Relaxed structures: CdHgZnS3

In CdHgZnS3, one S atom in 18 (next to 3 Cd and 1 Hg) was replaced by Cl, As or Se. All runs used one cell of 36 atoms, in which the atoms and the lattice relaxed.

CdHgZnS3 (Cm), relaxed in r2SCAN:
{"group": "Cm", "cell": {"a": 13.365, "b": 4.022, "c": 11.573, "beta": 115.26}, "sites": [["Cd", "2a", 0.1693, 0.5, 0.8404], ["Cd", "2a", 0.3332, 0, 0.6586], ["Hg", "2a", 0.4988, 0.5, 0.4822], ["Hg", "2a", 0.4997, 0.5, 0.0136], ["S", "2a", 0.0067, 0.5, 0.6229], ["S", "2a", 0.1714, 0, 0.4386], ["S", "2a", 0.175, 0, 0.9755], ["S", "2a", 0.3189, 0.5, 0.2767], ["S", "2a", 0.337, 0.5, 0.7926], ["S", "2a", 0.4949, 0, 0.1482], ["Zn", "2a", 0.1662, 0.5, 0.328], ["Zn", "2a", 0.329, 0, 0.1726]]}

CdHgZnS3 (Cm), relaxed in PBEsol:
{"group": "Cm", "cell": {"a": 13.266, "b": 3.995, "c": 11.462, "beta": 115.27}, "sites": [["Cd", "2a", 0.1693, 0.5, 0.8403], ["Cd", "2a", 0.3329, 0, 0.6587], ["Hg", "2a", 0.499, 0.5, 0.4833], ["Hg", "2a", 0.4997, 0.5, 0.0131], ["S", "2a", 0.0062, 0.5, 0.623], ["S", "2a", 0.1709, 0, 0.4389], ["S", "2a", 0.1747, 0, 0.9751], ["S", "2a", 0.3196, 0.5, 0.2772], ["S", "2a", 0.3367, 0.5, 0.7925], ["S", "2a", 0.4951, 0, 0.1472], ["Zn", "2a", 0.1664, 0.5, 0.3281], ["Zn", "2a", 0.3295, 0, 0.1727]]}

CdHgZnS3 (Cm), relaxed in r2SCAN+D3(BJ)-ATM:
{"group": "Cm", "cell": {"a": 13.311, "b": 4.005, "c": 11.536, "beta": 115.26}, "sites": [["Cd", "2a", 0.1692, 0.5, 0.8403], ["Cd", "2a", 0.3332, 0, 0.6586], ["Hg", "2a", 0.4986, 0.5, 0.4817], ["Hg", "2a", 0.4997, 0.5, 0.0138], ["S", "2a", 0.0068, 0.5, 0.6228], ["S", "2a", 0.1716, 0, 0.4387], ["S", "2a", 0.175, 0, 0.9755], ["S", "2a", 0.3187, 0.5, 0.2765], ["S", "2a", 0.3372, 0.5, 0.7928], ["S", "2a", 0.4948, 0, 0.1485], ["Zn", "2a", 0.1662, 0.5, 0.3282], ["Zn", "2a", 0.3289, 0, 0.1726]]}

Cl substituting for S (next to 3 Cd and 1 Hg) in CdHgZnS3 (Cm), 1 in 18, relaxed in r2SCAN:
36
Lattice="-6.7103 -6.0544 0.0246 -6.7103 6.0544 0.0246 4.918 0 -10.5905" pbc="T T T"
S -4.291 -2.029 -10.3
S 2.4 0 -10.305
S -4.291 2.029 -10.3
Cd 1.861 -2.033 -8.871
Cd -4.696 0 -8.886
Cd 1.861 2.033 -8.871
S -0.626 -2.028 -8.37
S -0.626 2.028 -8.37
Cl -7.326 0 -8.295
Cd -1.225 0 -6.952
Cd -1.263 -3.908 -6.846
Cd -1.263 3.908 -6.846
S -3.741 -4.07 -6.575
S -3.742 0 -6.576
S -3.741 4.07 -6.575
Hg -4.27 -2.037 -5.084
Hg -4.27 2.037 -5.084
Hg -11.051 0 -5.011
S -6.821 -2.003 -4.597
S -0.161 0 -4.626
S -6.821 2.003 -4.597
Zn -7.315 -4.016 -3.451
Zn -7.315 4.016 -3.451
Zn -7.319 0 -3.425
S -2.898 -2.016 -2.902
S -9.614 0 -2.879
S -2.898 2.016 -2.902
Zn -10.257 -2.016 -1.801
Zn -3.59 0 -1.82
Zn -10.257 2.016 -1.801
S -5.889 -3.989 -1.568
S -5.889 3.989 -1.568
S -5.916 0 -1.544
Hg -0.166 0 -0.55
Hg -6.656 -2 -0.103
Hg -6.656 2 -0.103

Cl substituting for S (next to 3 Cd and 1 Hg) in CdHgZnS3 (Cm), 1 in 18, relaxed in PBEsol:
36
Lattice="-6.6599 -6.0143 0.0212 -6.6599 6.0143 0.0212 4.8761 0 -10.4765" pbc="T T T"
S -4.259 -2.016 -10.19
S 2.385 0 -10.192
S -4.259 2.016 -10.19
Cd 1.846 -2.017 -8.777
Cd -4.668 0 -8.793
Cd 1.846 2.017 -8.777
S -0.62 -2.011 -8.283
S -0.62 2.011 -8.283
Cl -7.28 0 -8.224
Cd -1.217 0 -6.879
Cd -1.25 -3.884 -6.778
Cd -1.25 3.884 -6.778
S -3.71 -4.042 -6.505
S -3.713 0 -6.503
S -3.71 4.042 -6.505
Hg -4.243 -2.024 -5.044
Hg -10.97 0 -4.977
Hg -4.243 2.024 -5.044
S -6.763 -1.99 -4.552
S -0.154 0 -4.579
S -6.763 1.99 -4.552
Zn -7.266 -3.991 -3.418
Zn -7.269 0 -3.392
Zn -7.266 3.991 -3.418
S -2.888 -2.002 -2.881
S -9.553 0 -2.861
S -2.888 2.002 -2.881
Zn -10.187 -2.003 -1.789
Zn -3.566 0 -1.803
Zn -10.187 2.003 -1.789
S -5.854 -3.958 -1.541
S -5.879 0 -1.517
S -5.854 3.958 -1.541
Hg -0.151 0 -0.53
Hg -6.61 -1.985 -0.097
Hg -6.61 1.985 -0.097

Cl substituting for S (next to 3 Cd and 1 Hg) in CdHgZnS3 (Cm), 1 in 18, relaxed in r2SCAN+D3(BJ)-ATM:
36
Lattice="-6.6813 -6.0265 0.027 -6.6813 6.0265 0.027 4.9007 0 -10.5565" pbc="T T T"
S -4.269 -2.021 -10.263
S 2.394 0 -10.268
S -4.269 2.021 -10.263
Cd -4.679 0 -8.855
Cd 1.855 -2.023 -8.839
Cd 1.855 2.023 -8.839
S -0.624 -2.02 -8.344
Cl -7.302 0 -8.28
S -0.624 2.02 -8.344
Cd -1.222 0 -6.93
Cd -1.255 -3.896 -6.825
Cd -1.255 3.896 -6.825
S -3.731 0 -6.551
S -3.725 -4.053 -6.548
S -3.725 4.053 -6.548
Hg -4.245 -2.029 -5.059
Hg -4.245 2.029 -5.059
Hg -11.004 0 -4.982
S -6.788 -1.993 -4.581
S -0.163 0 -4.613
S -6.788 1.993 -4.581
Zn -7.279 -3.997 -3.439
Zn -7.283 0 -3.413
Zn -7.279 3.997 -3.439
S -2.88 -2.005 -2.888
S -9.568 0 -2.865
S -2.88 2.005 -2.888
Zn -10.21 -2.007 -1.792
Zn -3.57 0 -1.81
Zn -10.21 2.007 -1.792
S -5.859 -3.969 -1.563
S -5.859 3.969 -1.563
S -5.887 0 -1.538
Hg -0.158 0 -0.538
Hg -6.629 -1.991 -0.103
Hg -6.629 1.991 -0.103

As substituting for S (next to 3 Cd and 1 Hg) in CdHgZnS3 (Cm), 1 in 18, relaxed in r2SCAN:
36
Lattice="-6.6923 -5.9999 0.0522 -6.6923 5.9999 0.0522 4.9478 0 -10.6049" pbc="T T T"
Hg -8.218 0 -10.493
S 2.5 0 -10.354
S -4.172 -2.018 -10.312
S -4.172 2.018 -10.312
Cd 1.891 -1.988 -8.929
Cd -4.724 0 -8.885
Cd 1.891 1.988 -8.929
S -0.595 -2.006 -8.393
S -0.595 2.006 -8.393
As -7.209 0 -8.208
Cd -1.169 0 -6.966
Cd -1.269 -3.946 -6.884
Cd -1.269 3.946 -6.884
S -3.764 -3.966 -6.554
S -3.655 0 -6.556
S -3.764 3.966 -6.554
Hg -4.34 -1.958 -5.053
Hg -4.34 1.958 -5.053
Hg -10.966 0 -5.03
S -0.119 0 -4.655
S -6.842 -2.012 -4.545
S -6.842 2.012 -4.545
Zn -0.618 -1.974 -3.455
Zn -0.618 1.974 -3.455
Zn -7.31 0 -3.388
S -2.915 -1.991 -2.918
S -9.604 0 -2.863
S -2.915 1.991 -2.918
Zn -10.247 -2.006 -1.756
Zn -3.55 0 -1.786
Zn -10.247 2.006 -1.756
S -5.891 -4.036 -1.548
S -5.893 0 -1.513
S -5.891 4.036 -1.548
Hg -6.592 -2.045 -0.133
Hg -6.592 2.045 -0.133

As substituting for S (next to 3 Cd and 1 Hg) in CdHgZnS3 (Cm), 1 in 18, relaxed in PBEsol:
36
Lattice="-6.6427 -5.9562 0.0522 -6.6427 5.9562 0.0522 4.9118 0 -10.5058" pbc="T T T"
S 2.482 0 -10.251
S -4.134 -2.005 -10.211
S -4.134 2.005 -10.211
Cd 1.88 -1.976 -8.84
Cd -4.694 0 -8.811
Cd 1.88 1.976 -8.84
S -0.583 -1.993 -8.308
S -0.583 1.993 -8.308
As -7.158 0 -8.142
Cd -1.164 0 -6.902
Cd -1.252 -3.923 -6.818
Cd -1.252 3.923 -6.818
S -3.726 -3.937 -6.49
S -3.63 0 -6.501
S -3.726 3.937 -6.49
Hg -4.302 -1.943 -5.016
Hg -10.888 0 -4.994
Hg -4.302 1.943 -5.016
S -0.112 0 -4.613
S -6.781 -1.997 -4.503
S -6.781 1.997 -4.503
Zn -0.614 -1.962 -3.423
Zn -7.258 0 -3.357
Zn -0.614 1.962 -3.423
S -2.898 -1.976 -2.895
S -2.898 1.976 -2.895
S -9.54 0 -2.841
Zn -3.532 0 -1.772
Zn -10.174 -1.991 -1.739
Zn -10.174 1.991 -1.739
S -5.853 -4.005 -1.522
S -5.856 0 -1.486
S -5.853 4.005 -1.522
Hg -6.54 -2.026 -0.118
Hg -6.54 2.026 -0.118
Hg -13.103 0 0.094

As substituting for S (next to 3 Cd and 1 Hg) in CdHgZnS3 (Cm), 1 in 18, relaxed in r2SCAN+D3(BJ)-ATM:
36
Lattice="-6.6643 -5.9721 0.0543 -6.6643 5.9721 0.0543 4.9306 0 -10.5742" pbc="T T T"
Hg -8.179 0 -10.455
S -4.15 -2.008 -10.28
S 2.498 0 -10.326
S -4.15 2.008 -10.28
Cd 1.888 -1.978 -8.903
Cd -4.698 0 -8.855
Cd 1.888 1.978 -8.903
S -0.59 -1.998 -8.37
S -0.59 1.998 -8.37
As -7.173 0 -8.175
Cd -1.265 -3.926 -6.862
Cd -1.157 0 -6.946
Cd -1.265 3.926 -6.862
S -3.751 -3.946 -6.532
S -3.635 0 -6.534
S -3.751 3.946 -6.532
Hg -4.324 -1.947 -5.033
Hg -10.916 0 -5.006
Hg -4.324 1.947 -5.033
S -0.117 0 -4.642
S -6.816 -2.004 -4.529
S -6.816 2.004 -4.529
Zn -0.615 -1.963 -3.445
Zn -7.278 0 -3.376
Zn -0.615 1.963 -3.445
S -2.902 -1.982 -2.908
S -2.902 1.982 -2.908
S -9.561 0 -2.849
Zn -3.533 0 -1.781
Zn -10.203 -1.997 -1.748
Zn -10.203 1.997 -1.748
S -5.866 -4.021 -1.543
S -5.865 0 -1.508
S -5.866 4.021 -1.543
Hg -6.563 -2.037 -0.133
Hg -6.563 2.037 -0.133

Se substituting for S (next to 3 Cd and 1 Hg) in CdHgZnS3 (Cm), 1 in 18, relaxed in r2SCAN:
36
Lattice="-6.6961 -6.0485 0.0252 -6.6961 6.0485 0.0252 4.9087 0 -10.5127" pbc="T T T"
S 2.419 0 -10.254
S -4.231 -2.028 -10.234
S -4.231 2.028 -10.234
Cd 1.86 -2.02 -8.83
Cd -4.747 0 -8.815
Cd 1.86 2.02 -8.83
S -0.619 -2 -8.32
Se -7.314 0 -8.287
S -0.619 2 -8.32
Cd -1.259 -3.963 -6.866
Cd -1.206 0 -6.894
Cd -1.259 3.963 -6.866
S -3.755 -4.02 -6.514
S -3.701 0 -6.51
S -3.755 4.02 -6.514
Hg -4.332 -2.003 -5.04
Hg -10.997 0 -5.022
Hg -4.332 2.003 -5.04
S -6.848 -2.019 -4.56
S -0.133 0 -4.593
S -6.848 2.019 -4.56
Zn -7.314 -4.035 -3.412
Zn -7.322 0 -3.407
Zn -7.314 4.035 -3.412
S -2.916 -2.013 -2.897
S -9.613 0 -2.866
S -2.916 2.013 -2.897
Zn -10.248 -2.018 -1.775
Zn -3.571 0 -1.806
Zn -10.248 2.018 -1.775
S -5.892 -4.028 -1.547
S -5.906 0 -1.536
S -5.892 4.028 -1.547
Hg 0.027 0 -0.205
Hg -6.605 -2.026 -0.125
Hg -6.605 2.026 -0.125

Se substituting for S (next to 3 Cd and 1 Hg) in CdHgZnS3 (Cm), 1 in 18, relaxed in PBEsol:
36
Lattice="-6.6469 -6.0072 0.0225 -6.6469 6.0072 0.0225 4.8688 0 -10.4096" pbc="T T T"
S 2.4 0 -10.151
S -4.201 -2.015 -10.132
S -4.201 2.015 -10.132
Cd 1.844 -2.006 -8.743
Cd -4.715 0 -8.732
Cd 1.844 2.006 -8.743
S -0.613 -1.986 -8.239
Se -7.261 0 -8.208
S -0.613 1.986 -8.239
Cd -1.248 -3.934 -6.799
Cd -1.197 0 -6.83
Cd -1.248 3.934 -6.799
S -3.723 -3.993 -6.453
S -3.672 0 -6.45
S -3.723 3.993 -6.453
Hg -4.299 -1.99 -5.004
Hg -10.919 0 -4.989
Hg -4.299 1.99 -5.004
S -0.127 0 -4.552
S -6.79 -2.005 -4.52
S -6.79 2.005 -4.52
Zn -0.618 -1.999 -3.405
Zn -7.272 0 -3.378
Zn -0.618 1.999 -3.405
S -2.903 -1.999 -2.875
S -2.903 1.999 -2.875
S -9.551 0 -2.848
Zn -10.179 -2.004 -1.763
Zn -3.552 0 -1.791
Zn -10.179 2.004 -1.763
S -5.857 -4 -1.525
S -5.871 0 -1.513
S -5.857 4 -1.525
Hg 0.024 0 -0.202
Hg -6.561 -2.011 -0.12
Hg -6.561 2.011 -0.12

Se substituting for S (next to 3 Cd and 1 Hg) in CdHgZnS3 (Cm), 1 in 18, relaxed in r2SCAN+D3(BJ)-ATM:
36
Lattice="-6.6685 -6.022 0.0261 -6.6685 6.022 0.0261 4.89 0 -10.479" pbc="T T T"
S -4.211 -2.019 -10.2
S 2.411 0 -10.221
S -4.211 2.019 -10.2
Cd 1.855 -2.012 -8.8
Cd -4.724 0 -8.784
Cd 1.855 2.012 -8.8
S -0.616 -1.99 -8.295
Se -7.283 0 -8.26
S -0.616 1.99 -8.295
Cd -1.199 0 -6.871
Cd -1.255 -3.945 -6.844
Cd -1.255 3.945 -6.844
S -3.742 -4.002 -6.491
S -3.686 0 -6.487
S -3.742 4.002 -6.491
Hg -4.314 -1.994 -5.017
Hg -10.95 0 -4.999
Hg -4.314 1.994 -5.017
S -0.133 0 -4.578
S -6.821 -2.01 -4.545
S -6.821 2.01 -4.545
Zn -0.615 -2.004 -3.427
Zn -7.291 0 -3.397
Zn -0.615 2.004 -3.427
S -2.902 -2.004 -2.885
S -9.572 0 -2.853
S -2.902 2.004 -2.885
Zn -10.204 -2.01 -1.769
Zn -3.555 0 -1.8
Zn -10.204 2.01 -1.769
S -5.866 -4.011 -1.544
S -5.88 0 -1.533
S -5.866 4.011 -1.544
Hg 0.027 0 -0.207
Hg -6.577 -2.017 -0.125
Hg -6.577 2.017 -0.125
